Relaxed structures from a DFT study of W on As's site in As2Se3 (C2/m)

They can include metastable forms and reference structures, such as a clean host or a free molecule. Learned potentials proposed many of the starting structures, and made any amorphous part.

A periodic cell (As39Se60W, charge -2, atomic moments summing to 0.9 μB), relaxed in r2SCAN+rVV10:
100
Lattice="-13.6814 0 -0.0324 -6.0329 9.333 -9.487 -6.0329 -9.333 -9.487" pbc="T T T"
Se -13.912 -0.003 -18.619
As -16.252 0.011 -17.663
Se -11.854 1.904 -16.256
Se -11.825 -1.882 -16.185
Se -18.708 0.007 -16.239
Se -15.499 -1.888 -15.803
Se -22.297 0.014 -15.796
Se -15.455 1.846 -15.782
As -10.802 -3.749 -14.864
As -17.701 1.882 -14.901
As -10.891 3.76 -14.927
As -17.732 -1.883 -14.841
As -10.83 -0.028 -14.838
As -14.198 -3.754 -13.652
As -14.131 0.001 -13.617
As -20.641 2.13 -13.607
As -14.091 3.735 -13.612
As -21.138 -1.324 -13.102
Se -9.484 -5.653 -12.698
Se -16.422 -3.758 -12.68
Se -16.362 0.028 -12.685
Se -9.245 1.838 -12.673
Se -16.313 3.751 -12.663
Se -9.481 5.603 -12.666
Se -9.823 -1.942 -12.537
Se -13.132 -5.592 -12.288
Se -13.074 1.849 -12.264
Se -19.832 4.005 -12.276
Se -13.203 -1.891 -12.231
Se -13.076 5.603 -12.247
Se -19.984 -3.911 -12.127
Se -19.688 0.571 -12.018
W -8.441 -0.142 -11.223
As -8.655 -3.815 -10.922
As -15.616 -1.859 -10.874
As -8.726 -7.479 -10.786
As -15.589 -5.621 -10.807
As -15.524 1.901 -10.764
As -8.693 3.746 -10.829
As -15.548 5.609 -10.796
As -8.746 7.467 -10.762
Se -10.817 -0.044 -9.994
Se -17.967 -1.827 -9.858
Se -10.995 3.693 -9.904
Se -11.07 -7.465 -9.824
Se -17.915 -5.632 -9.838
Se -11.094 -3.778 -9.791
Se -17.838 1.955 -9.773
Se -17.855 5.602 -9.789
Se -11.061 7.459 -9.807
Se -7.832 -1.864 -9.387
Se -7.827 1.706 -9.369
Se -14.697 -7.457 -9.175
Se -7.856 -5.611 -9.187
Se -14.741 -3.72 -9.21
Se -14.696 -0.029 -9.203
Se -14.614 3.749 -9.173
Se -14.674 7.484 -9.152
Se -7.856 5.604 -9.104
As -17.073 -3.712 -8.251
As -10.131 -1.902 -8.336
As -10.096 1.733 -8.348
As -17.042 -7.464 -8.17
As -10.193 -5.559 -8.211
As -17.035 0.008 -8.221
As -10.165 5.565 -8.154
As -16.947 3.762 -8.128
As -16.991 7.477 -8.145
Se -12.638 -5.569 -6.805
Se -5.858 -3.717 -6.773
Se -12.643 -1.865 -6.81
Se -5.829 0.011 -6.778
Se -12.64 1.834 -6.823
Se -5.749 3.723 -6.793
Se -12.672 5.578 -6.738
Se -16.29 -5.565 -6.372
Se -9.375 -3.738 -6.358
Se -16.297 -1.867 -6.381
Se -9.378 -0.012 -6.354
Se -16.238 1.846 -6.329
Se -9.391 3.724 -6.327
Se -16.213 5.652 -6.298
As -11.62 -3.704 -5.451
As -11.628 -0.009 -5.462
As -4.846 -1.853 -5.415
As -4.799 1.866 -5.398
As -11.646 3.678 -5.433
As -14.882 -3.595 -4.16
As -8.099 1.852 -4.153
As -8.07 -1.866 -4.127
As -14.899 0.011 -4.126
As -14.82 3.745 -4.084
Se -10.298 -1.878 -3.182
Se -3.472 -0.027 -3.172
Se -10.321 1.842 -3.195
Se -13.89 -1.816 -2.76
Se -7.065 0.001 -2.769
Se -13.906 1.792 -2.754
As -9.541 0.002 -1.304
Se -11.859 -0.011 -0.33

A periodic cell (As39Se60W, atomic moments summing to 0.9 μB), relaxed in r2SCAN+rVV10:
100
Lattice="-13.6814 0 -0.0324 -6.0329 9.333 -9.487 -6.0329 -9.333 -9.487" pbc="T T T"
Se -13.872 -0.024 -18.662
As -16.146 0.123 -17.525
Se -18.747 -0.009 -16.251
Se -11.787 1.847 -16.259
Se -11.827 -1.857 -16.219
Se -15.355 1.862 -15.913
Se -15.427 -1.822 -15.76
Se -22.235 0.003 -15.816
As -10.865 -3.748 -14.856
As -17.669 -1.84 -14.85
As -10.79 0.001 -14.87
As -10.815 3.728 -14.884
As -18.238 1.873 -14.739
As -20.615 1.918 -13.801
As -20.958 -1.948 -13.733
As -14.099 -3.73 -13.616
As -14.105 0.004 -13.568
As -14.078 3.732 -13.587
Se -9.519 -5.623 -12.653
Se -16.336 -3.713 -12.679
Se -9.501 5.565 -12.671
Se -9.467 -1.806 -12.621
Se -16.346 0.019 -12.625
Se -16.309 3.701 -12.643
Se -9.57 1.748 -12.473
Se -13.105 -5.594 -12.263
Se -19.947 -3.759 -12.324
Se -19.898 3.766 -12.282
Se -13.098 -1.842 -12.227
Se -20.153 -0.001 -12.21
Se -13.106 1.844 -12.165
Se -13.081 5.583 -12.239
W -8.831 0.076 -10.989
As -8.731 -7.477 -10.782
As -15.523 -5.603 -10.814
As -8.746 -3.784 -10.762
As -15.56 -1.844 -10.817
As -15.527 1.857 -10.809
As -8.756 3.765 -10.768
As -15.548 5.565 -10.814
As -8.762 7.494 -10.774
Se -11.022 -7.456 -9.764
Se -17.876 -5.611 -9.826
Se -11.059 -3.669 -9.828
Se -17.898 -1.872 -9.832
Se -17.903 1.878 -9.812
Se -17.881 5.598 -9.831
Se -11.069 7.407 -9.828
Se -11.022 -0.007 -9.717
Se -11.07 3.73 -9.732
Se -7.881 -1.771 -9.367
Se -7.919 1.755 -9.298
Se -14.649 -7.466 -9.212
Se -7.815 -5.571 -9.181
Se -14.672 -3.735 -9.188
Se -14.678 3.728 -9.16
Se -7.86 5.57 -9.195
Se -14.66 7.461 -9.183
Se -14.686 -0.014 -9.149
As -10.203 -1.916 -8.255
As -17 -7.466 -8.204
As -16.997 -3.728 -8.226
As -17.011 -0.006 -8.188
As -17.024 3.701 -8.224
As -10.233 5.662 -8.207
As -16.978 7.473 -8.208
As -10.181 1.868 -8.085
As -10.081 -5.728 -8.01
Se -12.684 -5.58 -6.765
Se -12.561 -1.898 -6.752
Se -5.824 -0.012 -6.755
Se -5.815 3.735 -6.754
Se -5.798 -3.748 -6.741
Se -12.596 1.869 -6.697
Se -12.613 5.62 -6.73
Se -16.213 -5.609 -6.325
Se -16.252 -1.867 -6.33
Se -9.354 -0.003 -6.253
Se -16.268 1.852 -6.34
Se -9.362 3.747 -6.253
Se -9.358 -3.793 -6.245
Se -16.245 5.603 -6.249
As -4.81 -1.875 -5.377
As -4.824 1.859 -5.382
As -11.596 -3.764 -5.346
As -11.58 -0.016 -5.332
As -11.589 3.751 -5.32
As -14.922 -3.728 -4.159
As -8.105 1.864 -4.18
As -14.929 3.697 -4.154
As -8.064 -1.881 -4.134
As -14.901 -0.01 -4.125
Se -10.3 -1.893 -3.19
Se -3.471 -0.004 -3.151
Se -10.319 1.859 -3.181
Se -13.905 -1.874 -2.781
Se -7.071 -0.004 -2.781
Se -13.892 1.851 -2.779
As -9.481 -0.009 -1.329
Se -11.833 -0.014 -0.324

A periodic cell (As39Se60W, charge +2, atomic moments summing to 0.9 μB), relaxed in r2SCAN+rVV10:
100
Lattice="-13.6814 0 -0.0324 -6.0329 9.333 -9.487 -6.0329 -9.333 -9.487" pbc="T T T"
Se -13.866 0.001 -18.619
As -16.211 0 -17.646
Se -11.83 -1.859 -16.234
Se -18.669 -0.002 -16.216
Se -11.832 1.862 -16.235
Se -15.419 -1.873 -15.805
Se -22.268 0.002 -15.789
Se -15.424 1.87 -15.804
As -10.859 -3.74 -14.868
As -17.655 -1.867 -14.851
As -10.834 0.002 -14.867
As -17.661 1.862 -14.854
As -10.863 3.742 -14.87
As -20.904 -1.931 -13.665
As -20.905 1.931 -13.663
As -14.05 -3.735 -13.565
As -14.076 -0.001 -13.57
As -14.05 3.732 -13.566
Se -16.305 -3.739 -12.686
Se -16.323 -0.003 -12.668
Se -16.303 3.735 -12.68
Se -9.481 -5.599 -12.624
Se -9.405 -1.79 -12.554
Se -9.404 1.791 -12.555
Se -9.484 5.597 -12.62
Se -19.915 -3.76 -12.28
Se -19.916 3.761 -12.276
Se -13.071 -5.603 -12.196
Se -13.08 -1.858 -12.187
Se -20.058 -0.002 -12.18
Se -13.08 1.853 -12.188
Se -13.069 5.599 -12.197
As -8.695 -7.501 -10.776
As -15.535 -5.61 -10.791
As -8.733 -3.828 -10.78
As -15.536 -1.866 -10.799
W -8.685 0 -10.828
As -15.533 1.864 -10.802
As -8.734 3.821 -10.785
As -15.533 5.602 -10.789
As -8.692 7.496 -10.776
Se -11.035 -7.473 -9.803
Se -17.881 -5.607 -9.808
Se -11.042 -3.734 -9.79
Se -17.892 -1.872 -9.805
Se -10.914 0.001 -9.807
Se -17.889 1.876 -9.804
Se -11.041 3.733 -9.789
Se -17.878 5.604 -9.805
Se -11.035 7.471 -9.807
Se -7.85 -1.787 -9.3
Se -7.847 1.783 -9.3
Se -14.664 -7.463 -9.169
Se -14.672 -3.728 -9.181
Se -14.669 -0.003 -9.18
Se -14.668 3.726 -9.18
Se -14.662 7.461 -9.167
Se -7.835 -5.594 -9.147
Se -7.837 5.592 -9.147
As -16.999 -7.47 -8.19
As -10.178 -5.645 -8.16
As -17.015 -3.721 -8.21
As -17.002 0 -8.189
As -17.01 3.722 -8.208
As -10.181 5.648 -8.162
As -16.998 7.473 -8.188
As -10.158 -1.91 -8.122
As -10.157 1.917 -8.118
Se -5.804 -3.734 -6.758
Se -12.549 -1.874 -6.777
Se -5.81 0.001 -6.776
Se -12.546 1.88 -6.775
Se -5.801 3.736 -6.76
Se -12.624 -5.606 -6.739
Se -12.626 5.607 -6.734
Se -16.246 -5.611 -6.259
Se -9.388 -3.735 -6.317
Se -16.252 -1.861 -6.32
Se -9.359 -0.001 -6.306
Se -16.248 1.861 -6.316
Se -9.39 3.733 -6.315
Se -16.239 5.611 -6.257
As -4.819 -1.861 -5.396
As -11.581 0.002 -5.364
As -4.815 1.861 -5.395
As -11.608 -3.76 -5.35
As -11.607 3.763 -5.344
As -14.901 -3.711 -4.14
As -8.033 -1.866 -4.088
As -14.883 0.002 -4.126
As -8.031 1.86 -4.087
As -14.897 3.711 -4.145
Se -10.279 -1.864 -3.179
Se -10.279 1.859 -3.18
Se -3.439 -0.002 -3.138
Se -13.883 -1.861 -2.762
Se -13.881 1.861 -2.76
Se -7.04 -0.004 -2.715
As -9.498 -0.005 -1.307
Se -11.84 -0.001 -0.313

A periodic cell (As39Se60W, charge -4, atomic moments summing to 0.9 μB), relaxed in r2SCAN+rVV10:
100
Lattice="-13.6814 0 -0.0324 -6.0329 9.333 -9.487 -6.0329 -9.333 -9.487" pbc="T T T"
Se -13.851 0.023 -18.705
As -16.102 -0.182 -17.486
Se -11.834 -2.059 -16.486
Se -18.68 -0.081 -16.156
Se -11.881 1.997 -16.069
Se -15.181 -1.921 -16.006
Se -22.415 0.002 -15.72
Se -15.472 1.822 -15.7
As -10.951 -3.758 -14.988
As -17.698 1.842 -14.759
As -10.826 3.9 -14.837
As -17.977 -1.965 -14.704
As -10.882 0.271 -14.619
As -20.304 -2.051 -13.788
As -14.24 -0.026 -13.662
As -14.283 3.759 -13.74
As -14.082 -3.77 -13.566
As -21.282 1.34 -13.129
Se -9.521 -5.57 -12.726
Se -16.45 -0.081 -12.671
Se -10.089 1.778 -12.713
Se -16.474 3.758 -12.707
Se -9.459 5.651 -12.721
Se -16.323 -3.798 -12.627
Se -9.502 -1.828 -12.582
Se -13.131 5.568 -12.376
Se -19.854 -3.942 -12.295
Se -13.318 1.838 -12.265
Se -13.058 -5.614 -12.23
Se -13.134 -1.873 -12.248
Se -19.788 -0.433 -12.06
Se -19.917 3.956 -12.122
W -8.589 0.138 -11.277
As -8.812 -3.595 -11.022
As -15.662 1.862 -10.903
As -8.753 7.528 -10.855
As -15.605 -5.657 -10.784
As -15.542 -1.916 -10.791
As -8.524 3.79 -10.829
As -15.52 5.671 -10.767
As -8.731 -7.415 -10.7
Se -10.918 0.024 -9.928
Se -11.046 -7.381 -9.791
Se -17.876 -5.622 -9.806
Se -11.045 -3.699 -9.817
Se -17.88 -1.944 -9.807
Se -18.017 1.84 -9.847
Se -11.092 3.713 -9.826
Se -17.872 5.636 -9.846
Se -11.021 7.469 -9.799
Se -7.877 -1.67 -9.446
Se -7.862 1.799 -9.406
Se -14.735 0.035 -9.231
Se -14.729 3.681 -9.213
Se -7.815 5.514 -9.248
Se -14.601 7.436 -9.22
Se -7.859 -5.631 -9.115
Se -14.654 -3.737 -9.149
Se -14.715 -7.52 -9.039
As -10.213 1.934 -8.387
As -10.182 -5.581 -8.253
As -10.096 -1.732 -8.318
As -17.072 0.009 -8.265
As -16.966 -3.736 -8.156
As -17.058 3.727 -8.246
As -17.017 -7.497 -8.069
As -10.104 5.615 -8.115
As -17.204 7.449 -8.094
Se -5.795 -3.662 -6.793
Se -12.625 -1.855 -6.783
Se -5.848 -0.024 -6.764
Se -12.63 1.841 -6.791
Se -5.865 3.632 -6.793
Se -12.64 5.534 -6.778
Se -12.656 -5.613 -6.669
Se -16.247 -1.844 -6.365
Se -16.298 1.847 -6.377
Se -16.325 5.553 -6.36
Se -16.241 -5.614 -6.295
Se -9.371 0.014 -6.291
Se -9.368 3.737 -6.347
Se -9.356 -3.715 -6.235
As -11.623 -3.717 -5.384
As -4.79 -1.835 -5.381
As -11.612 -0.013 -5.427
As -4.855 1.852 -5.416
As -11.605 3.68 -5.424
As -8.122 -1.854 -4.183
As -14.925 3.668 -4.189
As -14.806 -3.725 -4.095
As -14.897 0.028 -4.133
As -8.059 1.847 -4.096
Se -3.476 0.012 -3.17
Se -10.295 1.873 -3.169
Se -10.311 -1.846 -3.136
Se -13.878 -1.761 -2.793
Se -7.049 -0.001 -2.768
Se -13.894 1.87 -2.798
As -9.505 -0.074 -1.203
Se -11.871 -0.02 -0.297

A periodic cell (As19Se30W, charge +1, atomic moments summing to 1.6 μB), relaxed in r2SCAN+rVV10:
50
Lattice="-0.8078 0 9.4708 6.8407 -9.333 0.0162 6.8407 9.333 0.0162" pbc="T T T"
Se 5.08 -1.717 0.119
Se 5.048 1.836 0.13
Se 5.054 -5.613 0.275
Se 11.832 -0.022 0.321
Se 4.994 5.593 0.312
As 2.841 -1.817 1.277
As 9.505 -0.011 1.29
As 2.736 1.869 1.28
As 9.555 3.729 1.272
As 9.5 -3.738 1.364
Se 6.995 -3.761 2.619
Se 6.996 0.033 2.643
Se 7.093 -7.528 2.665
Se 7.07 3.783 2.668
Se 7.151 7.474 2.675
Se 10.192 -1.867 3.201
Se 3.53 0.035 3.191
Se 10.224 1.851 3.188
Se 3.416 3.751 3.167
Se 3.536 -3.746 3.263
As 8.007 -5.629 4.007
As 7.917 -1.865 3.978
As 1.285 -0.017 4.011
As 7.978 1.898 4.021
As 8.104 5.629 4.057
As 4.793 -5.71 5.316
As 4.977 -2.08 5.275
As 11.675 -0.072 5.393
As 4.818 5.539 5.409
As 4.685 1.694 5.77
Se 9.413 -3.734 6.287
Se 2.778 -1.767 6.304
Se 9.433 -0.029 6.294
Se 9.43 3.73 6.319
Se 2.366 1.855 6.45
Se 5.777 -7.545 6.737
Se 5.858 -3.894 6.656
Se 5.794 7.431 6.747
Se 5.897 -0.317 6.87
Se 5.734 3.717 6.852
W 3.547 0.118 7.884
As 10.189 1.821 8.136
As 3.399 -3.806 8.152
As 10.132 -1.824 8.164
As 3.292 3.882 8.197
Se 7.816 -1.858 9.147
Se 1.285 -0.029 9.111
Se 7.944 5.643 9.146
Se 7.82 -5.607 9.225
Se 7.865 1.912 9.166

A periodic cell (As19Se30W, charge -1, atomic moments summing to 1.7 μB), relaxed in r2SCAN+rVV10:
50
Lattice="-0.8078 0 9.4708 6.8407 -9.333 0.0162 6.8407 9.333 0.0162" pbc="T T T"
Se 5.008 -1.784 0.135
Se 5.042 1.787 0.138
Se 4.995 -5.604 0.264
Se 11.849 0.042 0.343
Se 5.055 5.586 0.316
As 2.74 1.914 1.226
As 9.514 3.686 1.196
As 2.763 -1.851 1.359
As 9.633 -3.572 1.46
As 9.601 -0.107 1.465
Se 6.958 -3.766 2.633
Se 6.92 0.006 2.648
Se 7.052 3.759 2.73
Se 7.187 -7.452 2.771
Se 7.199 7.47 2.772
Se 10.28 -1.849 3.1
Se 3.553 -3.744 3.246
Se 3.561 -0.019 3.224
Se 10.224 1.816 3.247
Se 3.511 3.794 3.289
As 7.955 1.859 4.04
As 8.069 -5.581 4.1
As 7.309 -1.895 4.142
As 1.347 -0.016 4.142
As 8.14 5.618 4.144
As 4.918 -1.955 5.084
As 4.785 -5.649 5.332
As 4.803 1.987 5.25
As 11.631 -0.001 5.436
As 4.811 5.647 5.396
Se 9.394 3.709 6.247
Se 9.422 -3.676 6.346
Se 2.59 1.828 6.283
Se 9.387 -0.034 6.361
Se 2.455 -1.759 6.467
Se 5.8 -3.758 6.608
Se 5.783 -7.493 6.731
Se 5.538 -0.001 6.679
Se 5.824 3.774 6.663
Se 5.799 7.501 6.777
W 3.284 -0.022 7.947
As 3.328 -3.731 8.11
As 10.164 -1.845 8.174
As 10.128 1.817 8.173
As 3.35 3.825 8.205
Se 7.888 -5.686 9.136
Se 7.837 1.927 9.125
Se 7.879 -1.892 9.206
Se 7.877 5.623 9.19
Se 1.107 0.02 9.264

A periodic cell (As39Se60W, charge -1, atomic moments summing to 1.7 μB), relaxed in r2SCAN+rVV10:
100
Lattice="-13.6814 0 -0.0324 -6.0329 9.333 -9.487 -6.0329 -9.333 -9.487" pbc="T T T"
Se -13.859 0.039 -18.689
As -16.132 -0.106 -17.541
Se -11.768 -1.871 -16.27
Se -18.728 0.01 -16.248
Se -11.832 1.88 -16.225
Se -15.316 -1.849 -15.961
Se -22.259 -0.003 -15.853
Se -15.44 1.828 -15.771
As -10.784 -3.735 -14.882
As -10.785 0.006 -14.853
As -17.674 1.861 -14.867
As -10.877 3.758 -14.879
As -18.177 -1.839 -14.706
As -20.543 -1.887 -13.772
As -20.98 1.952 -13.764
As -14.086 -3.742 -13.588
As -14.112 0.002 -13.569
As -14.097 3.729 -13.623
Se -9.506 -5.577 -12.747
Se -16.318 -3.703 -12.662
Se -9.49 1.793 -12.69
Se -16.321 3.717 -12.674
Se -9.51 5.646 -12.682
Se -16.346 -0.008 -12.622
Se -9.581 -1.757 -12.495
Se -19.909 -3.745 -12.256
Se -19.959 3.747 -12.332
Se -13.095 5.592 -12.273
Se -13.081 -5.588 -12.246
Se -13.122 -1.845 -12.165
Se -20.143 0.03 -12.207
Se -13.089 1.843 -12.243
W -8.822 -0.034 -10.976
As -8.782 -3.673 -10.858
As -8.733 -7.462 -10.765
As -15.566 -5.587 -10.818
As -15.529 -1.854 -10.821
As -15.557 1.858 -10.813
As -8.726 3.774 -10.768
As -15.526 5.611 -10.818
As -8.73 7.471 -10.809
Se -11.06 -7.405 -9.851
Se -17.894 -5.606 -9.853
Se -11.082 -3.711 -9.762
Se -17.914 -1.876 -9.828
Se -17.888 1.889 -9.844
Se -11.059 3.658 -9.835
Se -17.875 5.603 -9.844
Se -11.02 7.459 -9.779
Se -11.025 0.018 -9.723
Se -7.868 1.79 -9.365
Se -7.917 -1.787 -9.312
Se -14.678 -7.454 -9.183
Se -7.869 -5.601 -9.184
Se -14.694 -3.731 -9.177
Se -14.685 0.003 -9.16
Se -14.665 3.736 -9.188
Se -7.81 5.578 -9.21
Se -14.651 7.474 -9.211
As -10.209 -5.634 -8.265
As -10.218 1.924 -8.271
As -17.013 -7.475 -8.204
As -17.044 -3.69 -8.248
As -17.02 0.005 -8.195
As -16.997 3.745 -8.232
As -17.026 7.467 -8.184
As -10.176 -1.876 -8.113
As -10.08 5.75 -8.021
Se -5.83 -3.717 -6.778
Se -5.81 0.022 -6.758
Se -12.548 1.907 -6.757
Se -12.645 -5.614 -6.732
Se -12.604 -1.871 -6.723
Se -5.779 3.735 -6.736
Se -12.646 5.611 -6.729
Se -16.269 -1.857 -6.385
Se -16.229 1.86 -6.361
Se -16.208 5.617 -6.364
Se -16.259 -5.598 -6.279
Se -9.379 -3.749 -6.269
Se -9.356 -0.01 -6.264
Se -9.34 3.793 -6.257
As -11.611 -3.755 -5.359
As -4.822 -1.85 -5.404
As -11.58 0.016 -5.361
As -4.77 1.884 -5.367
As -11.555 3.77 -5.333
As -14.923 -3.694 -4.154
As -8.107 -1.866 -4.175
As -14.924 3.742 -4.173
As -14.902 0.015 -4.134
As -8.064 1.872 -4.138
Se -10.309 -1.864 -3.167
Se -3.462 -0.001 -3.187
Se -10.292 1.881 -3.205
Se -13.89 -1.848 -2.778
Se -7.067 -0.002 -2.785
Se -13.897 1.883 -2.799
As -9.49 -0.011 -1.31
Se -11.846 0.008 -0.336

A periodic cell (As19Se30W, charge -1, atomic moments summing to 1.6 μB), relaxed in r2SCAN+rVV10:
50
Lattice="-0.8078 0 9.4708 6.8407 -9.333 0.0162 6.8407 9.333 0.0162" pbc="T T T"
Se 5.29 -1.854 0.112
Se 5.274 1.846 0.105
Se 5.071 -5.611 0.411
Se 5.094 5.613 0.39
Se 11.814 0.008 0.509
As 2.967 -1.44 0.721
As 2.912 1.436 0.709
As 9.615 -3.764 1.324
As 9.513 -0.006 1.371
As 9.598 3.773 1.352
Se 7.018 -3.809 2.737
Se 6.996 3.817 2.724
Se 7.125 -7.486 2.834
Se 6.899 -0.003 2.77
Se 7.115 7.534 2.822
Se 10.148 -1.84 3.288
Se 10.129 1.851 3.292
Se 3.452 -3.713 3.412
Se 3.479 3.717 3.449
Se 3.511 0.005 3.577
As 7.887 -1.909 4.076
As 7.864 1.918 4.069
As 8.034 -5.645 4.201
As 1.145 0.012 4.205
As 8.025 5.672 4.173
As 4.64 1.802 5.237
As 4.699 -5.567 5.303
As 4.657 -1.856 5.271
As 4.711 5.533 5.288
As 11.76 0.012 5.545
Se 9.4 -3.692 6.416
Se 9.489 0.007 6.424
Se 9.378 3.704 6.423
Se 2.554 -1.861 6.498
Se 2.562 1.849 6.496
Se 5.763 -3.823 6.666
Se 5.767 3.82 6.67
Se 5.8 -7.411 6.82
Se 5.804 7.458 6.832
Se 5.412 -0.02 6.86
As 3.474 -3.85 8.126
As 3.507 3.829 8.114
As 10.275 -1.848 8.21
As 10.244 1.846 8.232
W 3.183 -0.01 8.261
Se 0.55 0.034 8.556
Se 7.999 -5.7 9.179
Se 7.905 -1.953 9.239
Se 7.895 1.938 9.238
Se 8 5.71 9.19

A periodic cell (As19Se30W, charge -3), relaxed in r2SCAN+rVV10:
50
Lattice="-0.8078 0 9.4708 6.8407 -9.333 0.0162 6.8407 9.333 0.0162" pbc="T T T"
Se 5.088 -1.745 0.046
Se 5.1 1.798 0.042
Se 4.972 -5.562 0.336
Se 11.819 0.029 0.341
Se 4.987 5.624 0.316
As 2.835 -1.757 1.135
As 2.843 1.83 1.133
As 9.47 0.023 1.337
As 9.563 -3.788 1.365
As 9.552 3.863 1.381
Se 7.143 -7.454 2.734
Se 7.133 7.515 2.745
Se 7.043 -3.761 2.755
Se 7.059 0.021 2.758
Se 7.03 3.819 2.769
Se 3.566 0.026 3.087
Se 3.494 -3.668 3.202
Se 10.247 -1.854 3.249
Se 3.504 3.727 3.212
Se 10.236 1.911 3.261
As 1.363 0.037 4.012
As 8.111 -5.638 4.084
As 8.013 -1.873 4.099
As 8.002 1.933 4.1
As 8.107 5.708 4.097
As 4.732 -5.504 5.418
As 11.648 0.038 5.429
As 4.738 5.558 5.407
As 4.92 -1.353 5.888
As 4.864 1.403 5.874
Se 9.311 -3.716 6.339
Se 9.426 0.031 6.282
Se 9.299 3.772 6.336
Se 2.279 -1.808 6.414
Se 2.31 1.869 6.391
Se 5.69 -7.411 6.787
Se 5.703 3.886 6.845
Se 5.676 7.482 6.792
Se 5.688 -3.826 6.863
Se 6.427 0.015 7.267
W 3.743 0.024 7.608
As 3.231 -3.686 8.002
As 3.276 3.76 8.024
As 10.155 -1.858 8.222
As 10.156 1.927 8.266
Se 1.385 0.035 8.944
Se 7.822 -5.588 9.192
Se 7.801 5.642 9.202
Se 7.821 -1.892 9.278
Se 7.825 1.936 9.276

A periodic cell (As19Se30W, charge -3), relaxed in r2SCAN+rVV10:
50
Lattice="-0.8078 0 9.4708 6.8407 -9.333 0.0162 6.8407 9.333 0.0162" pbc="T T T"
Se 5.359 -1.896 0.057
Se 5.366 1.866 0.055
Se 5.052 -5.638 0.401
Se 5.06 5.61 0.391
Se 11.683 -0.013 0.516
As 2.883 -1.37 0.62
As 2.873 1.356 0.612
As 9.555 -3.867 1.262
As 9.549 3.837 1.28
As 9.408 -0.016 1.426
Se 7.007 -3.873 2.741
Se 7.001 3.843 2.743
Se 7.104 -7.543 2.869
Se 6.848 -0.017 2.92
Se 7.11 7.527 2.869
Se 10.114 -1.828 3.22
Se 10.112 1.797 3.223
Se 3.448 -3.701 3.383
Se 3.451 3.667 3.395
Se 3.477 -0.014 3.621
As 7.898 -1.993 4.111
As 7.894 1.966 4.114
As 8.043 -5.682 4.194
As 8.044 5.656 4.191
As 1.114 -0.009 4.264
As 4.591 1.774 5.249
As 4.711 -5.618 5.283
As 4.609 -1.83 5.278
As 4.728 5.587 5.283
As 11.611 -0.011 5.493
Se 9.377 -3.679 6.309
Se 9.362 3.648 6.309
Se 9.355 -0.014 6.431
Se 2.518 -1.867 6.54
Se 2.518 1.838 6.538
Se 5.771 -3.875 6.649
Se 5.749 -7.474 6.741
Se 5.776 3.85 6.651
Se 5.747 7.453 6.743
Se 5.383 -0.022 6.873
As 3.54 -3.811 8.172
As 10.149 -1.883 8.201
As 10.147 1.849 8.215
As 3.562 3.777 8.161
W 3.149 -0.013 8.293
Se 0.414 -0.008 8.74
Se 7.994 -5.664 9.106
Se 7.994 5.636 9.124
Se 7.854 -2.03 9.187
Se 7.853 1.991 9.19

A periodic cell (As39Se60W, charge -2, atomic moments summing to 0.8 μB), relaxed in r2SCAN+rVV10:
100
Lattice="-13.6814 0 -0.0324 -6.0329 9.333 -9.487 -6.0329 -9.333 -9.487" pbc="T T T"
Se -13.901 0.002 -18.668
As -16.246 0.005 -17.674
Se -11.861 -1.892 -16.264
Se -11.867 1.886 -16.269
Se -18.685 0.001 -16.239
Se -22.327 0 -15.864
Se -15.461 -1.859 -15.805
Se -15.459 1.852 -15.799
As -10.82 -3.727 -14.908
As -17.683 -1.877 -14.867
As -10.851 0.003 -14.898
As -17.687 1.881 -14.864
As -10.843 3.736 -14.922
As -14.165 3.736 -13.652
As -14.16 -3.744 -13.646
As -14.112 -0.001 -13.632
As -20.953 -1.385 -13.179
As -21.01 1.394 -13.201
Se -9.503 -5.605 -12.703
Se -16.371 -3.748 -12.661
Se -16.328 -0.002 -12.685
Se -16.373 3.752 -12.666
Se -9.506 5.606 -12.699
Se -9.758 -1.874 -12.563
Se -9.751 1.873 -12.574
Se -13.103 -5.587 -12.276
Se -13.106 5.583 -12.278
Se -13.156 -1.878 -12.24
Se -13.153 1.882 -12.25
Se -20.01 3.754 -12.155
Se -20.011 -3.76 -12.139
Se -19.365 -0.012 -11.794
W -8.399 0.003 -11.362
As -8.744 -3.734 -10.929
As -8.721 3.743 -10.911
As -8.722 -7.459 -10.797
As -15.561 -5.615 -10.815
As -15.547 -1.89 -10.818
As -15.554 1.88 -10.816
As -15.561 5.607 -10.818
As -8.727 7.454 -10.808
Se -10.78 0.002 -10.028
Se -11.066 -7.466 -9.825
Se -17.884 -5.591 -9.836
Se -11.086 -3.736 -9.802
Se -17.885 -1.913 -9.765
Se -17.881 1.916 -9.768
Se -11.083 3.731 -9.802
Se -17.882 5.583 -9.83
Se -11.065 7.455 -9.824
Se -7.814 -1.769 -9.472
Se -7.812 1.776 -9.477
Se -14.697 -7.473 -9.182
Se -7.875 -5.574 -9.203
Se -14.65 -3.746 -9.203
Se -14.666 -0.001 -9.224
Se -14.652 3.745 -9.205
Se -7.866 5.567 -9.204
Se -14.694 7.473 -9.182
As -10.097 -1.803 -8.374
As -10.103 1.815 -8.379
As -17.034 -7.466 -8.202
As -10.191 -5.554 -8.207
As -16.977 -3.746 -8.182
As -17.005 0.005 -8.213
As -16.976 3.756 -8.174
As -10.188 5.564 -8.201
As -17.029 7.471 -8.199
Se -12.616 -1.849 -6.854
Se -12.61 1.85 -6.853
Se -12.659 -5.581 -6.758
Se -5.787 -3.719 -6.819
Se -5.798 0.002 -6.806
Se -5.781 3.724 -6.801
Se -12.65 5.582 -6.767
Se -9.385 -3.74 -6.357
Se -9.35 -0.005 -6.367
Se -16.252 -5.664 -6.334
Se -16.232 -1.875 -6.342
Se -16.23 1.877 -6.336
Se -9.377 3.738 -6.347
Se -16.235 5.661 -6.337
As -11.626 -3.689 -5.457
As -11.597 0 -5.498
As -11.618 3.694 -5.456
As -4.796 -1.861 -5.425
As -4.791 1.867 -5.42
As -14.886 -3.814 -4.12
As -8.074 -1.869 -4.147
As -14.894 0.002 -4.139
As -8.074 1.865 -4.147
As -14.878 3.807 -4.109
Se -10.296 -1.855 -3.197
Se -3.457 -0.004 -3.191
Se -10.296 1.859 -3.198
Se -13.92 -1.866 -2.779
Se -7.061 -0.001 -2.775
Se -13.916 1.87 -2.767
As -9.532 -0.005 -1.335
Se -11.861 -0.002 -0.379
